Relaxed structures: Na2BeGeP2

In Na2BeGeP2, every Ge atom was replaced by Sn or Pb. Each began in the structure of Na2BeGeP2, and the atoms and the lattice relaxed within its symmetry.

Na2BeGeP2 (P3m1), relaxed in PBEsol (VASP):
{"group": "P3m1", "cell": {"a": 3.639, "c": 10.122}, "sites": [["Be", "1b", "1/3", "2/3", 0.2159], ["Ge", "1c", "2/3", "1/3", 0.6758], ["Na", "1a", 0, 0, 0.4348], ["Na", "1a", 0, 0, 0.9988], ["P", "1b", "1/3", "2/3", 0.7915], ["P", "1c", "2/3", "1/3", 0.2176]]}

Na2BeGeP2 (P3m1), relaxed in N12 (VASP):
{"group": "P3m1", "cell": {"a": 3.616, "c": 10.081}, "sites": [["Be", "1b", "1/3", "2/3", 0.2148], ["Ge", "1c", "2/3", "1/3", 0.6788], ["Na", "1a", 0, 0, 0.4313], ["Na", "1a", 0, 0, 0.9991], ["P", "1b", "1/3", "2/3", 0.7938], ["P", "1c", "2/3", "1/3", 0.2165]]}

Na2BeGeP2 (P3m1), relaxed in r2SCAN (GPAW):
{"group": "P3m1", "cell": {"a": 3.66, "c": 10.137}, "sites": [["Be", "1b", "1/3", "2/3", 0.2161], ["Ge", "1c", "2/3", "1/3", 0.6763], ["Na", "1a", 0, 0, 0.4351], ["Na", "1a", 0, 0, 0.9982], ["P", "1b", "1/3", "2/3", 0.7912], ["P", "1c", "2/3", "1/3", 0.2175]]}

Na2BeSnP2 (P3m1), relaxed in LDA (GPAW):
{"group": "P3m1", "cell": {"a": 3.71, "c": 10.166}, "sites": [["Be", "1b", "1/3", "2/3", 0.211], ["Na", "1a", 0, 0, 0.0007], ["Na", "1a", 0, 0, 0.4207], ["P", "1b", "1/3", "2/3", 0.8104], ["P", "1c", "2/3", "1/3", 0.214], ["Sn", "1c", "2/3", "1/3", 0.6776]]}

Na2BeSnP2 (P3m1), relaxed in N12 (VASP):
{"group": "P3m1", "cell": {"a": 3.717, "c": 10.345}, "sites": [["Be", "1b", "1/3", "2/3", 0.2109], ["Na", "1a", 0, 0, 0.0003], ["Na", "1a", 0, 0, 0.4176], ["P", "1b", "1/3", "2/3", 0.8112], ["P", "1c", "2/3", "1/3", 0.2134], ["Sn", "1c", "2/3", "1/3", 0.681]]}

Na2BeSnP2 (P3m1), relaxed in r2SCAN (GPAW):
{"group": "P3m1", "cell": {"a": 3.768, "c": 10.406}, "sites": [["Be", "1b", "1/3", "2/3", 0.2114], ["Na", "1a", 0, 0, 0.4205], ["Na", "1a", 0, 0, 0.9995], ["P", "1b", "1/3", "2/3", 0.8091], ["P", "1c", "2/3", "1/3", 0.214], ["Sn", "1c", "2/3", "1/3", 0.6798]]}

Na2BeSnP2 (P3m1), relaxed in HSE06 (VASP):
{"group": "P3m1", "cell": {"a": 3.753, "c": 10.482}, "sites": [["Be", "1b", "1/3", "2/3", 0.2114], ["Na", "1a", 0, 0, 0.4204], ["Na", "1a", 0, 0, 0.9995], ["P", "1b", "1/3", "2/3", 0.8085], ["P", "1c", "2/3", "1/3", 0.214], ["Sn", "1c", "2/3", "1/3", 0.6806]]}

Na2BePbP2 (P3m1), relaxed in LDA (GPAW):
{"group": "P3m1", "cell": {"a": 3.758, "c": 10.151}, "sites": [["Be", "1b", "1/3", "2/3", 0.2106], ["Na", "1a", 0, 0, 0.4164], ["Na", "1a", 0, 0, 0.9993], ["P", "1b", "1/3", "2/3", 0.8172], ["P", "1c", "2/3", "1/3", 0.2153], ["Pb", "1c", "2/3", "1/3", 0.6755]]}

Na2BePbP2 (P3m1), relaxed in N12 (VASP):
{"group": "P3m1", "cell": {"a": 3.772, "c": 10.374}, "sites": [["Be", "1b", "1/3", "2/3", 0.2105], ["Na", "1a", 0, 0, 0.4118], ["Na", "1a", 0, 0, 0.9981], ["P", "1b", "1/3", "2/3", 0.8191], ["P", "1c", "2/3", "1/3", 0.2149], ["Pb", "1c", "2/3", "1/3", 0.6801]]}

Na2BePbP2 (P3m1), relaxed in r2SCAN (GPAW):
{"group": "P3m1", "cell": {"a": 3.819, "c": 10.411}, "sites": [["Be", "1b", "1/3", "2/3", 0.2114], ["Na", "1a", 0, 0, 0.4158], ["Na", "1a", 0, 0, 0.9975], ["P", "1b", "1/3", "2/3", 0.8159], ["P", "1c", "2/3", "1/3", 0.2159], ["Pb", "1c", "2/3", "1/3", 0.6778]]}

Na2BeSnP2 (P3m1), held on the lattice of Na2BeGeP2, relaxed in PBEsol (VASP):
{"group": "P3m1", "cell": {"a": 3.639, "c": 10.122}, "sites": [["Be", "1b", "1/3", "2/3", 0.2115], ["Na", "1a", 0, 0, 0.0018], ["Na", "1a", 0, 0, 0.4217], ["P", "1b", "1/3", "2/3", 0.8109], ["P", "1c", "2/3", "1/3", 0.2142], ["Sn", "1c", "2/3", "1/3", 0.6743]]}

Na2BeSnP2 (P3m1), held on the lattice of Na2BeGeP2, relaxed in LDA (GPAW):
{"group": "P3m1", "cell": {"a": 3.609, "c": 9.934}, "sites": [["Be", "1b", "1/3", "2/3", 0.2112], ["Na", "1a", 0, 0, 0.0023], ["Na", "1a", 0, 0, 0.4216], ["P", "1b", "1/3", "2/3", 0.8118], ["P", "1c", "2/3", "1/3", 0.2142], ["Sn", "1c", "2/3", "1/3", 0.6734]]}

Na2BeSnP2 (P3m1), held on the lattice of Na2BeGeP2, relaxed in N12 (VASP):
{"group": "P3m1", "cell": {"a": 3.616, "c": 10.069}, "sites": [["Be", "1b", "1/3", "2/3", 0.211], ["Na", "1a", 0, 0, 0.002], ["Na", "1a", 0, 0, 0.419], ["P", "1b", "1/3", "2/3", 0.8127], ["P", "1c", "2/3", "1/3", 0.2137], ["Sn", "1c", "2/3", "1/3", 0.676]]}

Na2BeSnP2 (P3m1), held on the lattice of Na2BeGeP2, relaxed in r2SCAN (GPAW):
{"group": "P3m1", "cell": {"a": 3.66, "c": 10.14}, "sites": [["Be", "1b", "1/3", "2/3", 0.2115], ["Na", "1a", 0, 0, 0.0013], ["Na", "1a", 0, 0, 0.4216], ["P", "1b", "1/3", "2/3", 0.8104], ["P", "1c", "2/3", "1/3", 0.2141], ["Sn", "1c", "2/3", "1/3", 0.6754]]}

Na2BeSnP2 (P3m1), held on the lattice of Na2BeGeP2, relaxed in HSE06 (VASP):
{"group": "P3m1", "cell": {"a": 3.644, "c": 10.211}, "sites": [["Be", "1b", "1/3", "2/3", 0.2115], ["Na", "1a", 0, 0, 0.0014], ["Na", "1a", 0, 0, 0.4214], ["P", "1b", "1/3", "2/3", 0.8099], ["P", "1c", "2/3", "1/3", 0.2141], ["Sn", "1c", "2/3", "1/3", 0.6761]]}
